Relaxed structures: RbMo3Te3

In RbMo3Te3, one Rb atom in 4 was replaced by Cs, Ba or La. All runs used one cell of 28 atoms, in which the atoms and the lattice relaxed.

RbMo3Te3 (P63/m), relaxed in PBEsol (VASP):
{"group": "P6_3/m", "cell": {"a": 9.825, "c": 4.571}, "sites": [["Mo", "6h", 0.0262, 0.8599, 0.75], ["Rb", "2d", "1/3", "2/3", 0.75], ["Te", "6h", 0.0549, 0.7013, 0.25]]}

Cs substituting for Rb in RbMo3Te3 (P63/m), 1 in 4, relaxed in PBEsol (VASP):
{"group": "P-6", "cell": {"a": 9.9, "c": 9.141}, "sites": [["Cs", "1e", "2/3", "1/3", 0], ["Mo", "3j", 0.165, 0.0258, 0], ["Mo", "3k", 0.1645, 0.0249, 0.5], ["Mo", "6l", 0.0251, 0.8604, 0.2501], ["Rb", "1f", "2/3", "1/3", 0.5], ["Rb", "2h", "1/3", "2/3", 0.2508], ["Te", "3j", 0.0557, 0.7045, 0], ["Te", "3k", 0.0525, 0.7019, 0.5], ["Te", "6l", 0.3499, 0.0521, 0.2508]]}

Ba substituting for Rb in RbMo3Te3 (P63/m), 1 in 4, spin-polarized, relaxed in PBEsol (VASP):
{"group": "P-6", "cell": {"a": 9.691, "c": 9.13}, "sites": [["Ba", "1e", "2/3", "1/3", 0], ["Mo", "3j", 0.1691, 0.0278, 0], ["Mo", "3k", 0.17, 0.0295, 0.5], ["Mo", "6l", 0.0284, 0.8593, 0.2498], ["Rb", "1f", "2/3", "1/3", 0.5], ["Rb", "2h", "1/3", "2/3", 0.2499], ["Te", "3j", 0.055, 0.6949, 0], ["Te", "3k", 0.0606, 0.7008, 0.5], ["Te", "6l", 0.3625, 0.0614, 0.249]]}

La substituting for Rb in RbMo3Te3 (P63/m), 1 in 4, relaxed in PBEsol (VASP):
{"group": "P-6", "cell": {"a": 9.465, "c": 9.111}, "sites": [["La", "1e", "2/3", "1/3", 0], ["Mo", "3j", 0.1738, 0.0294, 0], ["Mo", "3k", 0.1761, 0.0342, 0.5], ["Mo", "6l", 0.0306, 0.8572, 0.2494], ["Rb", "1f", "2/3", "1/3", 0.5], ["Rb", "2h", "1/3", "2/3", 0.2462], ["Te", "3j", 0.0485, 0.6807, 0], ["Te", "3k", 0.069, 0.6995, 0.5], ["Te", "6l", 0.3771, 0.0716, 0.2452]]}
